TaV3Pt4 (I4/mmm)

TaV3Pt4 was built from VPt (P4/mmm) by replacing 25% of the V by Ta in an ordered pattern.

Method
r2SCAN: meta-GGA DFT (our DFT code), gave the structure
HSE06: hybrid DFT (our DFT code), relaxed for itself
PBEsol: plane-wave DFT (our DFT code), relaxed for itself

Computing times, on virtual CPUs of a shared Intel Xeon server
Method | k-points | One run
r2SCAN (our DFT code) | 9×9×9 | 1.8 min on 1 CPU
PBEsol (our DFT code) | 9×9×9 | 68 s on 1 CPU
r2SCAN+SOC (our DFT code) | 9×9×9 | 2.3 min on 2 CPUs
HSE06 (our DFT code) | 7×7×7 | 97 s on 6 CPUs
HISS (our DFT code) | 7×7×7 | 77 s on 6 CPUs
RPA@r2SCAN (VASP) | n/a | not given
One run is the wall time to compute the 8-atom cell from scratch, at fixed geometry with those k-points, plus any analysis of its bands, orbitals and charges, which differs between methods. The RPA's time for a cell covers about twenty starts of its program, on the primitive cell and several k-meshes, which count as one run.

HSE06 tends to make a metal's bands too wide and its moments too large, so a GGA is often nearer to measurement. The density of states is a broadened average over interpolated bands, and can be 20% or more from the value at the Fermi level itself.

Structure
The crystal is tetragonal (I4/mmm). Its primitive cell in extended XYZ format, in Å:
8
Lattice="0 5.4258 0 -5.4258 0 0 2.7129 2.7129 3.9589" pbc="T T T"
Ta 0 0 0
V -2.713 0 0
V 0 2.713 0
V -2.713 2.713 0
Pt 1.356 1.356 1.979
Pt -1.356 1.356 1.979
Pt 1.356 4.069 1.979
Pt -1.356 4.069 1.979

Properties
Property | r2SCAN | HSE06 | PBEsol
Formation energy (eV/atom) | −0.630 | −0.703 | −0.598
Volume per atom (Å³) | 14.57 | 14.44 | 14.34
Bulk modulus (GPa) | n/a | 270 | 270
Density of states within 0.4 eV of E_F (states/eV per atom) | 0.72 | 0.46 | 0.79
Shear modulus (GPa) | n/a | 157 | 153
Debye temperature from elasticity (K) | n/a | 425 | 420

It has no band gap in r2SCAN, and the states at the Fermi level are mainly V d. It has none in HSE06 or HISS either.

Stability
At 0 K, r2SCAN finds no imaginary vibration at the zone centre. Its r2SCAN energy of mixing from VPt and TaPt in the P4/mmm structure is +6 meV/atom. The RPA's numerical error is about 5 meV per atom in a crystal with a clear gap and 15 in one without, or at times three times that, so it doesn't resolve smaller differences. Between two structures, the frozen 4f shell of Ta can add up to 5 meV per atom for each 1% by which their volumes differ. In RPA@r2SCAN (VASP), at the r2SCAN geometry, this crystal's formation energy from the elements is −0.630 eV/atom, and its energy of mixing from VPt and TaPt in the P4/mmm structure is 0.8 meV/atom.